Trigonal Na6InAuS4 from first principles

Na6InAuS4 was modelled from Ag6InAuS4 (R-3; itself made from Na3AuS2 by substitution) by replacing Ag by Cu, then replacing Cu by Na.

VASP relaxed the cell in PBEsol, with PBE PAW potentials (Na_pv, S, In_d, Au), a 520 eV cutoff, Gaussian smearing of 0.1 eV. A copy was also relaxed with the machine-learned potential PET-OMat-S.

Computing times, on virtual CPUs of a shared server
Method | k-points | One run
PBEsol (VASP) | 6×6×6 | 2.7 min on 4 CPUs
PET-OMat-S | n/a | under 1 s on 1 CPU
One run is the wall time to compute the 12-atom cell from scratch, at fixed geometry with those k-points, plus any analysis of its bands, orbitals and charges, which differs between methods.

The cell's proportions changed by 47% as it relaxed. A machine-learned potential finds that this structure, once disturbed, distorts and gains at least 72 meV per atom. The formation energy's elemental references include the S8 molecule.

{"space_group": "R-3 (No. 148, hexagonal axes)", "abc_angstrom": [7.512, 7.512, 18.142], "angles": [90, 90, 120], "sites": [["S", "6c", 0, 0, 0.1281], ["S", "6c", 0, 0, 0.3517], ["Na", "18f", 0.2806, 0.0108, 0.2552], ["In", "3b", 0, 0, 0.5], ["Au", "3a", 0, 0, 0]]}

Property | PBEsol | PET-OMat-S
Band gap (eV) | 0.93 | n/a
Formation energy (eV/atom) | −0.735 | −0.776
Volume per atom (Å³) | 24.63 | 25.69
Bulk modulus (GPa) | n/a | 21
Harmonic-mean electron mass (m_e) | 0.823 | n/a

In PBEsol the gap is indirect; the valence edge is mainly S p and In s.

At 0 K, PET-OMat-S finds it unstable, with imaginary vibration at the zone centre (down to 69i cm⁻¹).